Crystal record: ZnSn5 (Cmmm)

ZnSn5 was built from AgSn5 (Cmmm) by replacing Ag by Zn.

Method
The DFT code relaxed the cell in PBEsol, with the DFT code's soft PAW datasets, plane waves to 420 eV, Gaussian smearing of 0.1 eV. A copy was also relaxed with the hybrid HSE06, the machine-learned potential PET-OMat-S and r2SCAN.

Computing times, on virtual CPUs of a shared AMD EPYC server
Method | k-points | One run
PBEsol | 9×9×10 | 69 s on 1 CPU
r2SCAN | 9×9×10 | 68 s on 1 CPU
HSE06 | 7×7×8 | 71 s on 8 CPUs
PET-OMat-S | n/a | under 1 s on 1 CPU
One run is the wall time to compute the 6-atom cell from scratch, at fixed geometry with those k-points, plus any analysis of its bands, orbitals and charges, which differs between methods.

A machine-learned potential finds that this structure, once disturbed, distorts and gains at least 28 meV per atom. HSE06 tends to make a metal's bands too wide and its moments too large, so a GGA is often nearer to measurement. The density of states is a broadened average over interpolated bands, and can be 20% or more from the value at the Fermi level itself.

Structure
The crystal is orthorhombic, Cmmm (No. 65), with a = 5.233 Å, b = 14.465 Å, c = 3.905 Å. Its sites are Zn 2a (0, 0, 0); Sn 2c (0, 1/2, 1/2), 4i (0, 0.3216, 0), 4j (0, 0.1440, 1/2).

Properties
Property | Method and value
Formation energy (eV/atom) | PBEsol gives 0.047, HSE06 gives 0.175, PET-OMat-S gives 0.070, r2SCAN gives 0.244
Volume per atom (Å³) | PBEsol gives 24.63, HSE06 gives 25.42, PET-OMat-S gives 26.17, r2SCAN gives 25.66
Bulk modulus (GPa) | PBEsol gives 55
Density of states at E_F (states/eV per atom) | PBEsol gives 0.52, HSE06 gives 0.42, r2SCAN gives 0.47
Shear modulus (GPa) | PBEsol gives 11
Debye temperature from elasticity (K) | PBEsol gives 139
Highest phonon at Γ (cm⁻¹) | PBEsol gives 130, HSE06 gives 129, PET-OMat-S gives 111, r2SCAN gives 148

It has no band gap in PBEsol, and the states at the Fermi level are mainly Sn p. It has none in HSE06 either.

Stability
At 0 K, PBEsol finds a vibration that is very soft or unstable. In PBEsol it is unstable against its elements.